Crystal record: K2CuV2O7 (P-421m)

The starting structure is that of K2CoV2O7 (P-421m), with Co replaced by Cu.

Method
VASP relaxed the atoms and the lattice in PBE+U, with PBE PAW potentials (O, K_sv, V_pv, Cu), a 520 eV cutoff, Gaussian smearing of 0.05 eV, U = 3.25 eV on V d and 3×3×4 k-points along the computed cell's own vectors. r2SCAN was run once at that geometry, with no U, from the same starting spins. The spins are collinear and spin–orbit coupling is left out, so no moment has an orbital part. An atom's moment is the part within a sphere round it, so the atoms' moments needn't add up to the cell's. In a test, a search of spin orders like the one below ended with antiparallel spins for three in four known antiferromagnets, and with parallel ones for seven in eight ferromagnets.

Computing times, on virtual CPUs of a shared Intel Xeon server
Method | k-points | Work | Runs | Total CPU time
PBE+U (VASP) | 3×3×4 | 1 cell of 24 atoms, relaxed | 3 | 69 min
r2SCAN (VASP) | 3×3×4 | 1 cell of 24 atoms, fixed geometry | 1 | 60 min
A total includes any relaxation, mostly from another method's geometry, and further runs for band edges, spin states, other properties or references, whose cells and meshes can differ.

The PBE+U formation energy is against the pure elements, each relaxed by the same method but with no U on V. It includes the fitted corrections of Wang et al. (2021) that the Materials Project uses: −0.687 eV for each O and −1.700 eV for each V. In a test on known compounds, such values lay typically 0.05 eV per atom from measured enthalpies, and over 0.18 in one case of ten. It doesn't show whether the crystal is stable against other compounds.

Results
Property | Method and value
Net spin moment of the 24-atom cell | PBE+U gives 2.00 μB, r2SCAN gives 1.99 μB
Formation energy | PBE+U gives −2.176 eV/atom
Volume | PBE+U gives 17.71 Å³ per atom

In PBE+U the state given has parallel spins, and a gap at the computed k-points. Its spins started with sizes of 3 μB on V and 1 μB on Cu. The crystal was first relaxed from a start with parallel spins, and one other pattern of signs was then tried at that geometry. The first state is the one given. The other had antiparallel spins that cancel, and lay within 1 meV per atom of Cu of it, above or below. So small a difference leaves the true order open. The relaxation kept the symmetry of the atoms and their starting spins. Any distortions of under 0.02 Å were then averaged out.

Structure
The crystal is tetragonal, P-421m (No. 113), with a = 8.771 Å, c = 5.526 Å. These and the sites are of the conventional cell, and the computed one has 24 atoms.

Element | Site | Position | Spin moment in PBE+U (μB) | Spin moment in r2SCAN (μB)
O | 2c | 0, 1/2, 0.1338 | 0.00 | 0.00
O | 4e | 0.6375, 0.1375, 0.2876 | 0.02 | 0.02
O | 8f | 0.0917, 0.1821, 0.1304 | 0.08 | 0.07
K | 4e | 0.3368, 0.1632, 0.4884 | 0.00 | 0.00
V | 4e | 0.1389, 0.3611, 0.0167 | 0.00 | −0.01
Cu | 2a | 0, 0, 0 | 0.57 | 0.64